Relaxed structures: InGa2SbBi2

One point defect at a time was put into InGa2SbBi2: Bi-on-In antisite; Sb vacancy; Bi vacancy (next to 3 Ga and 1 In). The perfect cell has 24 atoms. Its lattice was held, and the atoms relaxed.

A neutral Bi-on-In antisite in InGa2SbBi2 (P3m1), 24-atom cell, relaxed in r2SCAN (VASP):
{"group": "P3m1", "cell": {"a": 9.088, "c": 11.116}, "sites": [["Bi", "1a", 0, 0, 0.4148], ["Bi", "1a", 0, 0, 0.6961], ["Bi", "1c", "2/3", "1/3", 0.9982], ["Bi", "3d", 0.1691, 0.3382, 0.0042], ["Bi", "3d", 0.5003, 0.0007, 0.6763], ["Ga", "1b", "1/3", "2/3", 0.0888], ["Ga", "1c", "2/3", "1/3", 0.7534], ["Ga", "3d", 0.1688, 0.3377, 0.7582], ["Ga", "3d", 0.3336, 0.1668, 0.0744], ["In", "3d", 0.0012, 0.5006, 0.415], ["Sb", "1b", "1/3", "2/3", 0.3257], ["Sb", "3d", 0.3482, 0.1741, 0.3128]]}

A neutral Bi-on-In antisite in InGa2SbBi2 (P3m1), 24-atom cell, relaxed in PBEsol (VASP):
{"group": "P3m1", "cell": {"a": 9.049, "c": 11.063}, "sites": [["Bi", "1a", 0, 0, 0.4153], ["Bi", "1a", 0, 0, 0.6955], ["Bi", "1c", "2/3", "1/3", 0.0011], ["Bi", "3d", 0.1689, 0.3378, 0.0033], ["Bi", "3d", 0.5008, 0.0017, 0.6764], ["Ga", "1b", "1/3", "2/3", 0.0872], ["Ga", "1c", "2/3", "1/3", 0.7559], ["Ga", "3d", 0.1693, 0.3386, 0.7569], ["Ga", "3d", 0.3323, 0.1661, 0.0747], ["In", "3d", 0.0019, 0.501, 0.4155], ["Sb", "1b", "1/3", "2/3", 0.3246], ["Sb", "3d", 0.3487, 0.1743, 0.3134]]}

A neutral Sb vacancy in InGa2SbBi2 (P3m1), 24-atom cell, relaxed in r2SCAN (VASP):
{"group": "P3m1", "cell": {"a": 9.088, "c": 11.116}, "sites": [["Bi", "1b", "1/3", "2/3", 0.9992], ["Bi", "1c", "2/3", "1/3", 0.6856], ["Bi", "3d", 0.1642, 0.3284, 0.6661], ["Bi", "3d", 0.3144, 0.1572, 0.0105], ["Ga", "1a", 0, 0, 0.1556], ["Ga", "1b", "1/3", "2/3", 0.7461], ["Ga", "3d", 0.326, 0.163, 0.7597], ["Ga", "3d", 0.5041, 0.0081, 0.0746], ["In", "1c", "2/3", "1/3", 0.4178], ["In", "3d", 0.1577, 0.3154, 0.397], ["Sb", "3d", 0.5015, 0.0031, 0.3166]]}

A neutral Sb vacancy in InGa2SbBi2 (P3m1), 24-atom cell, relaxed in PBEsol (VASP):
{"group": "P3m1", "cell": {"a": 9.049, "c": 11.063}, "sites": [["Bi", "1b", "1/3", "2/3", 0.9979], ["Bi", "1c", "2/3", "1/3", 0.6866], ["Bi", "3d", 0.1636, 0.3273, 0.6611], ["Bi", "3d", 0.3098, 0.1549, 0.0129], ["Ga", "1a", 0, 0, 0.1697], ["Ga", "1b", "1/3", "2/3", 0.7441], ["Ga", "3d", 0.3235, 0.1617, 0.7602], ["Ga", "3d", 0.5045, 0.0091, 0.0783], ["In", "1c", "2/3", "1/3", 0.415], ["In", "3d", 0.1469, 0.2939, 0.389], ["Sb", "3d", 0.0018, 0.5009, 0.3201]]}

A neutral Bi vacancy (next to 3 Ga and 1 In) in InGa2SbBi2 (P3m1), 24-atom cell, relaxed in r2SCAN (VASP):
{"group": "P3m1", "cell": {"a": 9.088, "c": 11.116}, "sites": [["Bi", "1c", "2/3", "1/3", 0.0138], ["Bi", "3d", 0.1652, 0.3304, 0.9947], ["Bi", "3d", 0.5043, 0.0085, 0.6637], ["Ga", "1b", "1/3", "2/3", 0.0782], ["Ga", "1c", "2/3", "1/3", 0.7639], ["Ga", "3d", 0.173, 0.3461, 0.7444], ["Ga", "3d", 0.3266, 0.1633, 0.0877], ["In", "1a", 0, 0, 0.5007], ["In", "3d", 0.506, 0.012, 0.396], ["Sb", "1b", "1/3", "2/3", 0.3214], ["Sb", "3d", 0.3029, 0.1514, 0.329]]}

A neutral Bi vacancy (next to 3 Ga and 1 In) in InGa2SbBi2 (P3m1), 24-atom cell, relaxed in PBEsol (VASP):
{"group": "P3m1", "cell": {"a": 9.049, "c": 11.063}, "sites": [["Bi", "1c", "2/3", "1/3", 0.0183], ["Bi", "3d", 0.1653, 0.3306, 0.9901], ["Bi", "3d", 0.5052, 0.0104, 0.6621], ["Ga", "1b", "1/3", "2/3", 0.0779], ["Ga", "1c", "2/3", "1/3", 0.7662], ["Ga", "3d", 0.1691, 0.3382, 0.7371], ["Ga", "3d", 0.3221, 0.1611, 0.0894], ["In", "1a", 0, 0, 0.5272], ["In", "3d", 0.5078, 0.0156, 0.3939], ["Sb", "1b", "1/3", "2/3", 0.3214], ["Sb", "3d", 0.2913, 0.1456, 0.3318]]}
